Computed properties of CrMoS4Cl (P4/nmm)

This crystal was built from FeMoO4Cl (P4/nmm) by replacing O by S, then replacing Fe by Cr.

Structure relaxed by rVV10 in a DFT program. Relaxed separately: r2SCAN+rVV10.

Computing times, on virtual CPUs of a shared AMD EPYC server
Method | k-points | One run
rVV10 | 4×4×6 | 2 min on 1 CPU
r2SCAN+rVV10 | 4×4×6 | 79 s on 2 CPUs
HSE06 | 4×4×6 | 3.7 min on 8 CPUs
PBEsol+DMFT (w2dynamics) | 8×4×4 | not given
One run is the wall time to compute the 14-atom cell from scratch, at fixed geometry with those k-points, plus any analysis of its bands, orbitals and charges, which differs between methods. DMFT's k-points and times are for primitive cells, which can have fewer atoms, and one run covers its bands and all the iterations of its loop.

The formation energy's elemental references include the S8 molecule. The density of states is a broadened average over interpolated bands, and can be 20% or more from the value at the Fermi level itself. Bulk CrMoS4Cl was computed with one antiparallel order, which can lower its symmetry. At its relaxed geometry under rVV10, the parallel order ends about 20 meV per magnetic atom higher, and no other order was tried. The geometry comes from the rVV10 functional, which tends to make lattice constants too large, by up to about 3%.

Property | rVV10 | r2SCAN+rVV10
Formation energy (eV/atom) | −0.551 | −0.624
Volume per atom (Å³) | 24.76 | 24.31
Bulk modulus (GPa) | 35 | 36
Density of states within 0.4 eV of E_F (states/eV per atom) | 0.36 | 0.24
Shear modulus (GPa) | 16 | 18
Highest phonon at Γ (cm⁻¹) | 472 | 500

It has no band gap in rVV10, and the states at the Fermi level are mainly S p and Cr d. Dynamical mean-field theory (PBEsol+DMFT in w2dynamics; U = 5.7 eV and J = 0.7 eV on Cr d; U = 3.7 eV and J = 0.53 eV on Mo d; a static U of 4 eV on Cl p and 3 eV on S p) describes the paramagnet at 600 K. Such results depend on U and J, and some true Mott insulators stay metals. The paramagnet is a bad metal, in which d electrons of Cr scatter too strongly to form quasiparticles, so it has no mass enhancement. It has unscreened d moments of up to 3.3 μB.

At 0 K, rVV10 finds it unstable, with imaginary vibration at the zone centre (down to 92i cm⁻¹).

{"space_group": "P4/nmm (No. 129, origin choice 1)", "abc_angstrom": [8.166, 8.166, 5.197], "angles": [90, 90, 90], "sites": [["S", "8i", 0.2135, 0, 0.2613], ["Cl", "2c", 0, 0.5, 0.2531], ["Cr", "2c", 0.5, 0, 0.1829], ["Mo", "2a", 0, 0, 0]]}